Crystal record: Hf2ZrTaV4C8 (Pm)

This crystal was modelled from HfTaV2C4 (P21/m; itself made from TaC by substitution) by replacing 50% of the Ta by Zr in an ordered pattern.

How was it computed?
The geometry is from PBEsol (VASP, 520 eV cutoff) under symmetry constraints. Values from the machine-learned potential PET-OMAD-S follow a separate relaxation.

Computing times, on virtual CPUs of a shared server
Method | k-points | One run
PBEsol (VASP) | 7×11×4 | 4.3 min on 12 CPUs
revTPSS (VASP) | 7×11×4 | 5.2 min on 12 CPUs
PET-OMAD-S | n/a | under 1 s on 1 CPU
One run is the wall time to compute the 16-atom cell from scratch, at fixed geometry with those k-points, plus any analysis of its bands, orbitals and charges, which differs between methods.

The density of states is a broadened average over interpolated bands, and can be 20% or more from the value at the Fermi level itself. The formation energy's elemental references include diamond-cubic C. A review of the runs doubts the density of states, as the average over energy may be far from the value at the Fermi level itself, and can even change the other way.

Where are the atoms?
The crystal is monoclinic (Pm). Its primitive cell in fractional coordinates:
a, b, c = 5.406, 3.091, 10.113 Å; α, β, γ = 90°, 99.84°, 90°
C 0.8678 0.25 0.862
C 0.1332 0.25 0.6121
C 0.3909 0.25 0.3835
C 0.6158 0.25 0.137
C 0.3777 0.75 0.8582
C 0.6185 0.75 0.6208
C 0.8574 0.75 0.3934
C 0.1375 0.75 0.1317
V 0.5026 0.25 0.7369
V 0.7231 0.25 0.5024
V 0.2794 0.75 0.5055
V 0.498 0.75 0.2602
Hf 0.2504 0.25 0.995
Hf 0.749 0.75 0.0003
Zr 0.0015 0.25 0.2678
Ta 0.9973 0.75 0.7332

What does the calculation predict?
Property | Method and value
Formation energy (eV/atom) | PBEsol gives −0.642, PET-OMAD-S gives −0.669
Volume per atom (Å³) | PBEsol gives 10.41, PET-OMAD-S gives 10.36
Bulk modulus (GPa) | PET-OMAD-S gives 265
Density of states within 0.4 eV of E_F (states/eV per atom) | PBEsol gives 0.36

It has no band gap in PBEsol, and the states at the Fermi level are mainly V d.

What is known of its stability?
At 0 K, PET-OMAD-S finds no imaginary vibration in a supercell of 64 atoms.